Relaxed structures: WMoSi4

One point defect at a time was put into WMoSi4: Si vacancy (next to 2 Mo, 5 Si and 3 W); Mo vacancy. The perfect cell has 36 atoms. Its lattice was held, and the atoms relaxed.

WMoSi4 (Cmmm), relaxed in r2SCAN (VASP):
{"group": "Cmmm", "cell": {"a": 4.537, "b": 7.813, "c": 4.539}, "sites": [["Mo", "2c", 0, 0.5, 0.5], ["Si", "4i", 0, 0.3352, 0], ["Si", "4j", 0, 0.1649, 0.5], ["W", "2a", 0, 0, 0]]}

A neutral Si vacancy (next to 2 Mo, 5 Si and 3 W) in WMoSi4 (Cmmm), 36-atom cell, relaxed in r2SCAN (VASP):
{"group": "Amm2", "cell": {"a": 9.078, "b": 13.61, "c": 7.813}, "sites": [["Mo", "4c", 0.2563, 0, 0.1638], ["Mo", "8f", 0.2519, 0.1673, 0.6669], ["Si", "2a", 0, 0, 0.0165], ["Si", "2b", 0.5, 0, 0.0011], ["Si", "2b", 0.5, 0, 0.3346], ["Si", "4c", 0.2348, 0, 0.4971], ["Si", "4c", 0.25, 0, 0.8333], ["Si", "4d", 0, 0.1588, 0.4972], ["Si", "4d", 0, 0.1665, 0.8343], ["Si", "4e", 0.5, 0.166, 0.5004], ["Si", "4e", 0.5, 0.1665, 0.8323], ["Si", "8f", 0.245, 0.1632, 0.3313], ["Si", "8f", 0.249, 0.1671, 0.0006], ["W", "2a", 0, 0, 0.6797], ["W", "2b", 0.5, 0, 0.6658], ["W", "4d", 0, 0.1719, 0.1629], ["W", "4e", 0.5, 0.1672, 0.1665]]}

A neutral Si vacancy (next to 2 Mo, 5 Si and 3 W) in WMoSi4 (Cmmm), 36-atom cell, relaxed in PBEsol (VASP):
{"group": "Amm2", "cell": {"a": 9.049, "b": 13.565, "c": 7.822}, "sites": [["Mo", "4c", 0.2561, 0, 0.164], ["Mo", "8f", 0.2519, 0.1672, 0.6669], ["Si", "2a", 0, 0, 0.0179], ["Si", "2b", 0.5, 0, 0.0012], ["Si", "2b", 0.5, 0, 0.3349], ["Si", "4c", 0.2336, 0, 0.4959], ["Si", "4c", 0.25, 0, 0.8335], ["Si", "4d", 0, 0.1581, 0.4965], ["Si", "4d", 0, 0.1666, 0.8345], ["Si", "4e", 0.5, 0.166, 0.5003], ["Si", "4e", 0.5, 0.1665, 0.8324], ["Si", "8f", 0.2457, 0.1637, 0.3315], ["Si", "8f", 0.2489, 0.1671, 0.0004], ["W", "2a", 0, 0, 0.6799], ["W", "2b", 0.5, 0, 0.6659], ["W", "4d", 0, 0.1719, 0.1631], ["W", "4e", 0.5, 0.1672, 0.1665]]}

A neutral Mo vacancy in WMoSi4 (Cmmm), 36-atom cell, relaxed in r2SCAN (VASP):
{"group": "Cmmm", "cell": {"a": 7.813, "b": 13.61, "c": 9.078}, "sites": [["Mo", "2a", 0, 0, 0], ["Mo", "4i", 0, 0.3316, 0], ["Mo", "4j", 0, 0.3347, 0.5], ["Si", "4g", 0.1662, 0.5, 0], ["Si", "4h", 0.1622, 0.5, 0.5], ["Si", "8o", 0.1601, 0, 0.2566], ["Si", "8p", 0.1658, 0.1654, 0], ["Si", "8q", 0.1613, 0.1647, 0.5], ["Si", "16r", 0.1661, 0.3333, 0.2503], ["W", "4l", 0, 0.5, 0.2493], ["W", "8n", 0, 0.1664, 0.2509]]}
